Relaxed structures: Ti2Ni2GeSi

In Ti2Ni2GeSi, a fraction x of the Si atoms was replaced by Pt. Every composition used one cell of 12 atoms with 2 of these sites, and the atoms and the lattice relaxed.

Ti2Ni2GeSi (Pmn21), relaxed in PBEsol (SIESTA):
{"group": "Pmn2_1", "cell": {"a": 3.68, "b": 6.162, "c": 7.03}, "sites": [["Ge", "2a", 0, 0.0102, 0.8783], ["Ni", "2a", 0, 0.3983, 0.94], ["Ni", "2a", 0, 0.8804, 0.5603], ["Si", "2a", 0, 0.5124, 0.6211], ["Ti", "2a", 0, 0.2786, 0.3156], ["Ti", "2a", 0, 0.7696, 0.1847]]}

Ti4Ni4Ge2PtSi (Pm), relaxed in PBE (VASP):
{"group": "Pm", "cell": {"a": 6.293, "b": 3.685, "c": 7.309, "beta": 92.39}, "sites": [["Ge", "1a", 0.0009, 0, 0.8796], ["Ge", "1b", 0.0021, 0.5, 0.3757], ["Ni", "1a", 0.3839, 0, 0.9538], ["Ni", "1a", 0.8991, 0, 0.5573], ["Ni", "1b", 0.1122, 0.5, 0.0649], ["Ni", "1b", 0.6217, 0.5, 0.4136], ["Pt", "1a", 0.5038, 0, 0.6263], ["Si", "1b", 0.4833, 0.5, 0.1174], ["Ti", "1a", 0.2937, 0, 0.3184], ["Ti", "1a", 0.7732, 0, 0.1784], ["Ti", "1b", 0.2211, 0.5, 0.6956], ["Ti", "1b", 0.705, 0.5, 0.819]]}

Ti4Ni4Ge2PtSi (Pm), relaxed in PBEsol (SIESTA):
{"group": "Pm", "cell": {"a": 6.225, "b": 3.662, "c": 7.218, "beta": 92.26}, "sites": [["Ge", "1a", 0.0008, 0, 0.8799], ["Ge", "1b", 0.0019, 0.5, 0.3764], ["Ni", "1a", 0.3838, 0, 0.9535], ["Ni", "1a", 0.8962, 0, 0.5569], ["Ni", "1b", 0.113, 0.5, 0.0644], ["Ni", "1b", 0.6208, 0.5, 0.4155], ["Pt", "1a", 0.5031, 0, 0.6259], ["Si", "1b", 0.4843, 0.5, 0.117], ["Ti", "1a", 0.2932, 0, 0.3186], ["Ti", "1a", 0.7737, 0, 0.1802], ["Ti", "1b", 0.2228, 0.5, 0.696], ["Ti", "1b", 0.7065, 0.5, 0.8157]]}

Ti2Ni2GePt (Pmn21), relaxed in PBEsol (SIESTA):
{"group": "Pmn2_1", "cell": {"a": 3.573, "b": 6.508, "c": 7.288}, "sites": [["Ge", "2a", 0, 0.9817, 0.884], ["Ni", "2a", 0, 0.3412, 0.9283], ["Ni", "2a", 0, 0.8912, 0.5684], ["Pt", "2a", 0, 0.4946, 0.6143], ["Ti", "2a", 0, 0.3016, 0.3054], ["Ti", "2a", 0, 0.7821, 0.1996]]}
